Crystal record: Ca2AgCuS2F2 (P-4m2)

Ca2AgCuS2F2 was built from Sr2AgCuS2F2 (P-4m2) by replacing Sr by Ca.

How was it computed?
VASP relaxed the cell in HSE06, with PBE PAW potentials (F, S, Ca_sv, Cu, Ag), a 520 eV cutoff, Gaussian smearing of 0.02 eV, 25% exact exchange screened at 0.2 1/Å, and energies, forces and stresses corrected to twice the k-points along each axis by r2SCAN's change. That geometry also served for G0W0@PBE (VASP). A copy was also relaxed with r2SCAN (VASP).

Computing times, on virtual CPUs of a shared AMD EPYC server
Method | k-points | One run
HSE06 (VASP) | 3×3×2 | not given
r2SCAN (VASP) | 6×6×3 | not given
rSCAN (GPAW) | 6×6×3 | 12 min on 4 CPUs
B1WC (VASP) | 3×3×2 | not given
G0W0@PBE (VASP) | 4×4×2 | not given
evGW0@r2SCAN (VASP) | 3×3×1 | not given
One run is the wall time to compute the 8-atom cell from scratch, at fixed geometry with those k-points, plus any analysis of its bands, orbitals and charges, which differs between methods. Semilocal runs correct the energies, forces and stresses of HSE06 (VASP) for a coarse k-mesh, and a single run's time leaves them out.

A machine-learned potential finds that this structure, once disturbed, distorts and gains at least 30 meV per atom. The G0W0@PBE gap is rough, as its basis and k-mesh aren't fully converged. The formation energy's elemental references include the S8 molecule. Optical values are for the mean permittivity over polarisations, from direct transitions, broadened by 0.1 eV or more, and lack excitons, local fields and phonons. They have a k-mesh of their own (16×16×8), which can leave them a few per cent off. For G0W0@PBE they come from the transitions of r2SCAN, all moved by the difference between the direct gaps, which can jump by a few tenths of an eV where that gap changes its k-point or its bands. For HSE06 they come from its own bands, often on a coarser mesh. The onset of absorption is not the band gap. In tests on known crystals, it was typically 23% too low in PBEsol and 8% too low in r2SCAN, but 9% too high with the hybrid HSE06. The HSE06 k-mesh is coarse, which can put its gap about 0.1 eV off.

Where are the atoms?
The crystal is tetragonal (P-4m2). Its primitive cell in extended XYZ format, in Å:
8
Lattice="3.8744 0 0 0 3.8744 0 0 0 8.7271" pbc="T T T"
F 1.937 1.937 4.364
F 0 0 4.364
S 0 1.937 7.049
S 1.937 0 1.678
Cu 1.937 1.937 0
Ca 0 1.937 3.039
Ca 1.937 0 5.688
Ag 0 0 0

What does the calculation predict?
Band gap (eV): HSE06 gives 2.49, G0W0@PBE gives 2.18, r2SCAN gives 1.75
Formation energy (eV/atom): HSE06 gives −2.139, r2SCAN gives −2.228
Volume per atom (Å³): HSE06 gives 16.38, r2SCAN gives 16.14
Onset of strong absorption (10 per μm), in eV: HSE06 gives 4.26, G0W0@PBE gives 3.93, r2SCAN gives 3.54

In HSE06 the gap is direct; the valence edge is mainly S p and Cu d. The self-consistent evGW0@r2SCAN in the program VASP gives a band gap of 2.44 eV.

What is known of its stability?
At 0 K, PBEsol in the program GPAW finds it unstable, with imaginary vibration at the zone centre (down to 63i cm⁻¹).